Relaxed structures: Li2TaNbO6

In Li2TaNbO6, every Ta atom was replaced by V, Sb or Bi. Each began in the structure of Li2TaNbO6, and the atoms and the lattice relaxed within its symmetry.

Li2SbNbO6 (R-3), relaxed in PBE:
{"group": "R-3", "cell": {"a": 5.197, "c": 13.859}, "sites": [["Li", "6c", 0, 0, 0.2765], ["Nb", "3a", 0, 0, 0], ["O", "18f", 0.005, 0.3786, 0.2528], ["Sb", "3b", 0, 0, 0.5]]}

Li2BiNbO6 (R-3), relaxed in PBE:
{"group": "R-3", "cell": {"a": 5.266, "c": 14.451}, "sites": [["Bi", "3b", 0, 0, 0.5], ["Li", "6c", 0, 0, 0.2833], ["Nb", "3a", 0, 0, 0], ["O", "18f", 0.004, 0.6356, 0.7434]]}
